Relaxed structures: Hf3NbN4

The amount of Na in Hf3NbN4 was varied, by putting it in place of one Hf atom (site 2 of 2) in cells of 32 and 16 atoms. In each cell the atoms and the lattice relaxed.

Na substituting for Hf (site 2 of 2) in Hf3NbN4 (C2/m), 8.33% Na, relaxed in PBEsol (VASP):
{"group": "P-1", "cell": {"a": 7.033, "b": 7.057, "c": 8.368, "alpha": 75.02, "beta": 65.38, "gamma": 72.89}, "sites": [["Hf", "1d", 0.5, 0, 0], ["Hf", "2i", 0.0636, 0.9338, 0.3131], ["Hf", "2i", 0.1833, 0.8093, 0.9326], ["Hf", "2i", 0.2501, 0.2532, 0.7466], ["Hf", "2i", 0.3048, 0.6927, 0.5623], ["Hf", "2i", 0.4289, 0.5507, 0.1926], ["N", "2i", 0.0392, 0.2095, 0.401], ["N", "2i", 0.0961, 0.6612, 0.2107], ["N", "2i", 0.158, 0.088, 0.0291], ["N", "2i", 0.2327, 0.5306, 0.8352], ["N", "2i", 0.2726, 0.9692, 0.6608], ["N", "2i", 0.3527, 0.4059, 0.4701], ["N", "2i", 0.4057, 0.8364, 0.2802], ["N", "2i", 0.4705, 0.2794, 0.0911], ["Na", "1g", 0, 0.5, 0.5], ["Nb", "2i", 0.1168, 0.3814, 0.1171], ["Nb", "2i", 0.3799, 0.1172, 0.3829]]}

Na substituting for Hf (site 2 of 2) in Hf3NbN4 (C2/m), 16.7% Na, relaxed in PBEsol (VASP):
16
Lattice="5.2174 1.5847 -0.0135 0.0075 6.3142 0.0085 -0.9605 3.1633 5.4219" pbc="T T T"
Nb 0.015 1.461 0.008
N 3.73 1.572 0.647
N 3.805 4.76 0.692
Hf 2.298 6.342 1.347
Hf 2.42 3.147 1.361
N 0.976 1.646 2.041
N 0.978 4.686 2.014
Hf 4.714 4.748 2.741
Na 4.727 7.902 2.739
N 3.259 3.229 3.404
N 3.23 6.266 3.398
Hf 1.791 4.757 4.074
Hf 1.934 7.893 4.086
N 0.535 9.446 4.722
N 0.468 6.351 4.837
Nb 4.258 9.619 5.407
